Relaxed structures: CdZnS2

The amount of Au in CdZnS2 was varied, by putting it in place of one Cd atom (site 1 of 2) in cells of 32 and 16 atoms. In each cell the atoms and the lattice relaxed.

Au substituting for Cd (site 1 of 2) in CdZnS2 (P3m1), 12.5% Au, spin-polarized, relaxed in PBEsol (VASP):
{"group": "P3m1", "cell": {"a": 7.821, "c": 13.103}, "sites": [["Au", "1a", 0, 0, 0.273], ["Cd", "1b", "1/3", "2/3", 0.9933], ["Cd", "3d", 0.3324, 0.1662, 0.996], ["Cd", "3d", 0.5011, 0.0023, 0.2617], ["S", "1a", 0, 0, 0.4556], ["S", "1b", "1/3", "2/3", 0.184], ["S", "1b", "1/3", "2/3", 0.6848], ["S", "1c", "2/3", "1/3", 0.9182], ["S", "3d", 0.1663, 0.3326, 0.9161], ["S", "3d", 0.3211, 0.1606, 0.1863], ["S", "3d", 0.3341, 0.1671, 0.6859], ["S", "3d", 0.5003, 0.0006, 0.4534], ["Zn", "1b", "1/3", "2/3", 0.5075], ["Zn", "1c", "2/3", "1/3", 0.7411], ["Zn", "3d", 0.1666, 0.3333, 0.7394], ["Zn", "3d", 0.3329, 0.1665, 0.5086]]}

Au substituting for Cd (site 1 of 2) in CdZnS2 (P3m1), 25% Au, spin-polarized, relaxed in PBEsol (VASP):
16
Lattice="3.9171 0 0 -1.9586 3.3923 0 0 0 25.9339" pbc="T T T"
Cd 0 2.262 0.033
S 0 2.262 2.54
Au 1.959 1.131 3.309
S 1.959 1.131 5.799
Zn 0 2.262 6.492
S 0 2.262 8.828
Zn 0 0 9.524
S 0 0 11.846
Cd 0 2.262 12.855
S 0 2.262 15.36
Cd 1.959 1.131 16.382
S 1.959 1.131 18.899
Zn 0 2.262 19.606
S 0 2.262 21.929
Zn 0 0 22.634
S 0 0 24.951
